Relaxed structures: NbV2MoO6

In NbV2MoO6, one Nb atom in 4 was replaced by Ti or Zr. All runs used one cell of 40 atoms, in which the atoms and the lattice relaxed.

Ti substituting for Nb in NbV2MoO6 (R3), 1 in 4, spin-polarized, relaxed in PBEsol (VASP) (doubtful):
{"group": "R3", "cell": {"a": 9.685, "c": 15.099}, "sites": [["Mo", "3a", 0, 0, 0.1629], ["Mo", "9b", 0.1667, 0.8328, 0.4949], ["Nb", "9b", 0.0019, 0.5008, 0.6608], ["O", "9b", 0.001, 0.3295, 0.0827], ["O", "9b", 0.0011, 0.6691, 0.5843], ["O", "9b", 0.0014, 0.1658, 0.2517], ["O", "9b", 0.0018, 0.8301, 0.0835], ["O", "9b", 0.0031, 0.8406, 0.7465], ["O", "9b", 0.0043, 0.1694, 0.5859], ["O", "9b", 0.1679, 0.0029, 0.9169], ["O", "9b", 0.168, 0.1629, 0.4156], ["Ti", "3a", 0, 0, 0.6583], ["V", "3a", 0, 0, 0.3386], ["V", "3a", 0, 0, 0.8356], ["V", "9b", 0.0004, 0.5008, 0.3385], ["V", "9b", 0.1667, 0.3366, 0.1735]]}

Zr substituting for Nb in NbV2MoO6 (R3), 1 in 4, spin-polarized, relaxed in PBEsol (VASP) (doubtful):
{"group": "R3", "cell": {"a": 9.766, "c": 15.119}, "sites": [["Mo", "3a", 0, 0, 0.1645], ["Mo", "9b", 0.1705, 0.8268, 0.4939], ["Nb", "9b", 0.0007, 0.5, 0.6617], ["O", "9b", 0.0013, 0.3292, 0.0833], ["O", "9b", 0.0015, 0.1657, 0.9159], ["O", "9b", 0.0018, 0.1635, 0.2545], ["O", "9b", 0.002, 0.8334, 0.083], ["O", "9b", 0.0044, 0.6683, 0.5838], ["O", "9b", 0.0058, 0.183, 0.583], ["O", "9b", 0.0115, 0.8421, 0.7466], ["O", "9b", 0.1662, 0.6719, 0.0845], ["V", "3a", 0, 0, 0.3431], ["V", "3a", 0, 0, 0.8356], ["V", "9b", 0.0061, 0.5045, 0.8404], ["V", "9b", 0.1702, 0.3425, 0.6712], ["Zr", "3a", 0, 0, 0.6517]]}
